Computed properties of Cs2LuTa2O8 (P4/mmm)

Cs2LuTa2O8 was derived from Cs2LaTa2O8 (P4/mmm; itself made from Rb2LaNb2O8 by substitution) by replacing La by Lu.

Structure relaxed by PBE in the program VASP. Relaxed separately: the machine-learned potential SevenNet-0.

Computing times, on virtual CPUs of a shared server
Method | k-points | One run
PBE (VASP) | 9×9×2 | 6.6 min on 2 CPUs
r2SCAN (VASP) | 9×9×2 | 11 min on 2 CPUs
SevenNet-0 | n/a | under 1 s on 1 CPU
One run is the wall time to compute the 13-atom cell from scratch, at fixed geometry with those k-points, plus any analysis of its bands, orbitals and charges, which differs between methods.

A machine-learned potential finds that this structure, once disturbed, distorts and gains at least 65 meV per atom. The density of states is a broadened average over interpolated bands, and can be 20% or more from the value at the Fermi level itself. The orbitals' densities at the program's own Fermi level add up to more than the PBE density of states. Two such values in three are over 10% too low, and some by half.

data_Cs2LuTa2O8
_symmetry_space_group_name_H-M 'P4/mmm'
_symmetry_Int_Tables_number 123
_cell_length_a 3.885
_cell_length_b 3.885
_cell_length_c 15.269
_cell_angle_alpha 90
_cell_angle_beta 90
_cell_angle_gamma 90
loop_
_atom_site_label
_atom_site_fract_x
_atom_site_fract_y
_atom_site_fract_z
O1 0.5 0.5 0.5
O2 0.5 0.5 0.2614
O3 0.5 0.5 0
O4 0 0.5 0.1126
Cs1 0 0 0.3748
Lu1 0 0 0
Ta1 0.5 0.5 0.1428

Formation energy (eV/atom): PBE gives −2.432, SevenNet-0 gives −2.518
Volume per atom (Å³): PBE gives 17.73, SevenNet-0 gives 17.70
Bulk modulus (GPa): SevenNet-0 gives 56
Density of states within 0.4 eV of E_F (states/eV per atom): PBE gives 0.38

It has no band gap in PBE, and the states at the Fermi level are mainly O p.

At 0 K, SevenNet-0 finds it unstable, with imaginary vibration at the zone centre (down to 135i cm⁻¹).